Crystal record: ReMnAl2Si2 (P-4m2)

ReMnAl2Si2 was derived from ReMnAl2Sn2 (P-4m2; itself made from MnAlGe by substitution) by replacing Sn by Si.

Method
We optimised the atoms and lattice with plane-wave PBEsol in VASP, keeping the symmetry. For comparison we relaxed it with the machine-learned potential PET-OMat-S.

Computing times, on virtual CPUs of a shared server
Method | k-points | One run
PBEsol (VASP) | 9×9×7 | 3.5 min on 2 CPUs
PET-OMat-S | n/a | under 1 s on 1 CPU
One run is the wall time to compute the 6-atom cell from scratch, at fixed geometry with those k-points, plus any analysis of its bands, orbitals and charges, which differs between methods.

The density of states is a broadened average over interpolated bands, and can be 20% or more from the value at the Fermi level itself. The formation energy's elemental references include antiferromagnetic fcc Mn. Bulk ReMnAl2Si2 was computed with parallel spins. At its relaxed geometry under PBEsol, the lower of two antiparallel starts ends about 45 meV per magnetic atom lower, so the moment, gap and stability given are not the ground state's.

Structure
data_ReMnAl2Si2
_symmetry_space_group_name_H-M 'P-4m2'
_symmetry_Int_Tables_number 115
_cell_length_a 3.956
_cell_length_b 3.956
_cell_length_c 5.715
_cell_angle_alpha 90
_cell_angle_beta 90
_cell_angle_gamma 90
loop_
_atom_site_label
_atom_site_fract_x
_atom_site_fract_y
_atom_site_fract_z
Al1 0.5 0 0.3069
Mn1 0 0 0
Si1 0 0.5 0.2588
Re1 0.5 0.5 0

Stability
At 0 K, PET-OMat-S finds no imaginary vibration in a supercell of 48 atoms.

Properties
Property | PBEsol | PET-OMat-S
Formation energy (eV/atom) | −0.246 | −0.242
Spin moment per atom (μB) | 0.42 | n/a
Volume per atom (Å³) | 14.90 | 15.19
Bulk modulus (GPa) | n/a | 141
Density of states at E_F (states/eV per atom) | 0.41 | n/a

It has no band gap in PBEsol, and the states at the Fermi level are mainly Mn d and Re d.